Relaxed structures: Ba2WInO6

In Ba2WInO6, one Ba atom in 8 was replaced by Ca, Cs or La. All runs used one cell of 40 atoms, in which the atoms and the lattice relaxed.

Ba2WInO6 (Fm-3m), relaxed in r2SCAN+D3(BJ)-ATM:
{"group": "Fm-3m", "cell": {"a": 8.246}, "sites": [["Ba", "8c", 0.25, 0.25, 0.25], ["In", "4a", 0, 0, 0], ["O", "24e", 0, 0, 0.2611], ["W", "4b", 0, 0, 0.5]]}

Ca substituting for Ba in Ba2WInO6 (Fm-3m), 1 in 8, relaxed in r2SCAN:
{"group": "P-43m", "cell": {"a": 8.235}, "sites": [["Ba", "1b", 0.5, 0.5, 0.5], ["Ba", "3c", 0, 0.5, 0.5], ["Ba", "3d", 0, 0, 0.5], ["Ca", "1a", 0, 0, 0], ["In", "4e", 0.2497, 0.2497, 0.2497], ["O", "12i", 0.0101, 0.2456, 0.7544], ["O", "12i", 0.2489, 0.2489, 0.5118], ["W", "4e", 0.2479, 0.2479, 0.7521]]}

Ca substituting for Ba in Ba2WInO6 (Fm-3m), 1 in 8, relaxed in PBEsol:
{"group": "P-43m", "cell": {"a": 8.201}, "sites": [["Ba", "1b", 0.5, 0.5, 0.5], ["Ba", "3c", 0, 0.5, 0.5], ["Ba", "3d", 0, 0, 0.5], ["Ca", "1a", 0, 0, 0], ["In", "4e", 0.2498, 0.2498, 0.2498], ["O", "12i", 0.01, 0.246, 0.754], ["O", "12i", 0.249, 0.249, 0.5117], ["W", "4e", 0.2481, 0.2481, 0.7519]]}

Ca substituting for Ba in Ba2WInO6 (Fm-3m), 1 in 8, relaxed in r2SCAN+D3(BJ)-ATM:
{"group": "P-43m", "cell": {"a": 8.219}, "sites": [["Ba", "1b", 0.5, 0.5, 0.5], ["Ba", "3c", 0, 0.5, 0.5], ["Ba", "3d", 0, 0, 0.5], ["Ca", "1a", 0, 0, 0], ["In", "4e", 0.2498, 0.2498, 0.2498], ["O", "12i", 0.01, 0.2456, 0.7544], ["O", "12i", 0.2489, 0.2489, 0.5117], ["W", "4e", 0.2478, 0.2478, 0.7522]]}

Cs substituting for Ba in Ba2WInO6 (Fm-3m), 1 in 8, relaxed in r2SCAN:
{"group": "P-43m", "cell": {"a": 8.269}, "sites": [["Ba", "1b", 0.5, 0.5, 0.5], ["Ba", "3c", 0, 0.5, 0.5], ["Ba", "3d", 0, 0, 0.5], ["Cs", "1a", 0, 0, 0], ["In", "4e", 0.2482, 0.2482, 0.2482], ["O", "12i", 0.0145, 0.2576, 0.7424], ["O", "12i", 0.2515, 0.2515, 0.5107], ["W", "4e", 0.2514, 0.2514, 0.7486]]}

Cs substituting for Ba in Ba2WInO6 (Fm-3m), 1 in 8, relaxed in PBEsol:
{"group": "P-43m", "cell": {"a": 8.232}, "sites": [["Ba", "1b", 0.5, 0.5, 0.5], ["Ba", "3c", 0, 0.5, 0.5], ["Ba", "3d", 0, 0, 0.5], ["Cs", "1a", 0, 0, 0], ["In", "4e", 0.2479, 0.2479, 0.2479], ["O", "12i", 0.0144, 0.2579, 0.7421], ["O", "12i", 0.2518, 0.2518, 0.5104], ["W", "4e", 0.2516, 0.2516, 0.7484]]}

Cs substituting for Ba in Ba2WInO6 (Fm-3m), 1 in 8, relaxed in r2SCAN+D3(BJ)-ATM:
{"group": "P-43m", "cell": {"a": 8.252}, "sites": [["Ba", "1b", 0.5, 0.5, 0.5], ["Ba", "3c", 0, 0.5, 0.5], ["Ba", "3d", 0, 0, 0.5], ["Cs", "1a", 0, 0, 0], ["In", "4e", 0.2481, 0.2481, 0.2481], ["O", "12i", 0.0143, 0.2576, 0.7424], ["O", "12i", 0.2515, 0.2515, 0.5106], ["W", "4e", 0.2514, 0.2514, 0.7486]]}

La substituting for Ba in Ba2WInO6 (Fm-3m), 1 in 8, relaxed in r2SCAN:
{"group": "P-43m", "cell": {"a": 8.248}, "sites": [["Ba", "1b", 0.5, 0.5, 0.5], ["Ba", "3c", 0, 0.5, 0.5], ["Ba", "3d", 0, 0, 0.5], ["In", "4e", 0.2511, 0.2511, 0.2511], ["La", "1a", 0, 0, 0], ["O", "12i", 0.0087, 0.2416, 0.7584], ["O", "12i", 0.2482, 0.2482, 0.5117], ["W", "4e", 0.2478, 0.2478, 0.7522]]}

La substituting for Ba in Ba2WInO6 (Fm-3m), 1 in 8, relaxed in PBEsol:
{"group": "P-43m", "cell": {"a": 8.21}, "sites": [["Ba", "1b", 0.5, 0.5, 0.5], ["Ba", "3c", 0, 0.5, 0.5], ["Ba", "3d", 0, 0, 0.5], ["In", "4e", 0.2513, 0.2513, 0.2513], ["La", "1a", 0, 0, 0], ["O", "12i", 0.0084, 0.2413, 0.7587], ["O", "12i", 0.248, 0.248, 0.5119], ["W", "4e", 0.2476, 0.2476, 0.7524]]}

La substituting for Ba in Ba2WInO6 (Fm-3m), 1 in 8, relaxed in r2SCAN+D3(BJ)-ATM:
{"group": "P-43m", "cell": {"a": 8.231}, "sites": [["Ba", "1b", 0.5, 0.5, 0.5], ["Ba", "3c", 0, 0.5, 0.5], ["Ba", "3d", 0, 0, 0.5], ["In", "4e", 0.2512, 0.2512, 0.2512], ["La", "1a", 0, 0, 0], ["O", "12i", 0.0085, 0.2416, 0.7584], ["O", "12i", 0.2483, 0.2483, 0.5116], ["W", "4e", 0.2478, 0.2478, 0.7522]]}
